Au3CuSn4 (P2/m)

The starting structure is that of AuSn (P6_3/mmc), with 1/4 of the Au replaced by Cu in one ordered arrangement.

We optimised the atoms and lattice with plane-wave PBE in VASP, keeping the symmetry. For comparison we relaxed it with the machine-learned potential PET-OMat-S.

Computing times, on virtual CPUs of a shared server
Method | k-points | One run
PBE (VASP) | 7×9×5 | 2.7 min on 6 CPUs
PET-OMat-S | n/a | under 1 s on 1 CPU
One run is the wall time to compute the 8-atom cell from scratch, at fixed geometry with those k-points, plus any analysis of its bands, orbitals and charges, which differs between methods.

The density of states is a broadened average over interpolated bands, and can be 20% or more from the value at the Fermi level itself.

Monoclinic, P2/m (No. 10), with a = 5.510 Å, b = 4.361 Å, c = 7.570 Å, β = 90.4°
Cu 1e (1/2, 1/2, 0)
Sn 2n (0.253, 1/2, 0.676), 2m (0.269, 0, 0.157)
Au 1g (1/2, 0, 1/2), 1c (0, 0, 1/2), 1b (0, 1/2, 0)

At 0 K, PET-OMat-S finds no imaginary vibration in a supercell of 32 atoms.

Property | Method and value
Formation energy (eV/atom) | PBE gives −0.143, PET-OMat-S gives −0.164
Volume per atom (Å³) | PBE gives 22.74, PET-OMat-S gives 22.79
Bulk modulus (GPa) | PET-OMat-S gives 71
Density of states at E_F (states/eV per atom) | PBE gives 0.35

It has no band gap in PBE.